Relaxed structures: K2SeBr6

Biaxial strain was applied to K2SeBr6 in the (001) plane. Positive strain is tensile. The atoms and the rest of the lattice relaxed, so that the only stress is the imposed one.

K2SeBr6 (Fm-3m), -1% biaxial strain in the (001) plane, relaxed in PBEsol (VASP):
{"group": "I4/mmm", "cell": {"a": 7.246, "c": 10.458}, "sites": [["Br", "4e", 0, 0, 0.2454], ["Br", "8h", 0.2499, 0.2499, 0], ["K", "4d", 0, 0.5, 0.25], ["Se", "2a", 0, 0, 0]]}

K2SeBr6 (Fm-3m), -0.5% biaxial strain in the (001) plane, relaxed in PBEsol (VASP):
{"group": "I4/mmm", "cell": {"a": 7.282, "c": 10.403}, "sites": [["Br", "4e", 0, 0, 0.2466], ["Br", "8h", 0.2489, 0.2489, 0], ["K", "4d", 0, 0.5, 0.25], ["Se", "2a", 0, 0, 0]]}

K2SeBr6 (Fm-3m), +0.5% biaxial strain in the (001) plane, relaxed in PBEsol (VASP):
{"group": "I4/mmm", "cell": {"a": 7.356, "c": 10.294}, "sites": [["Br", "4e", 0, 0, 0.2491], ["Br", "8h", 0.2467, 0.2467, 0], ["K", "4d", 0, 0.5, 0.25], ["Se", "2a", 0, 0, 0]]}

K2SeBr6 (Fm-3m), +1% biaxial strain in the (001) plane, relaxed in PBEsol (VASP):
{"group": "I4/mmm", "cell": {"a": 7.392, "c": 10.236}, "sites": [["Br", "4e", 0, 0, 0.2504], ["Br", "8h", 0.2457, 0.2457, 0], ["K", "4d", 0, 0.5, 0.25], ["Se", "2a", 0, 0, 0]]}

K2SeBr6 (Fm-3m), +1% biaxial strain in the (001) plane, other dimensions held, relaxed in PBEsol (VASP):
{"group": "I4/mmm", "cell": {"a": 7.392, "c": 10.351}, "sites": [["Br", "4e", 0, 0, 0.248], ["Br", "8h", 0.2458, 0.2458, 0], ["K", "4d", 0, 0.5, 0.25], ["Se", "2a", 0, 0, 0]]}
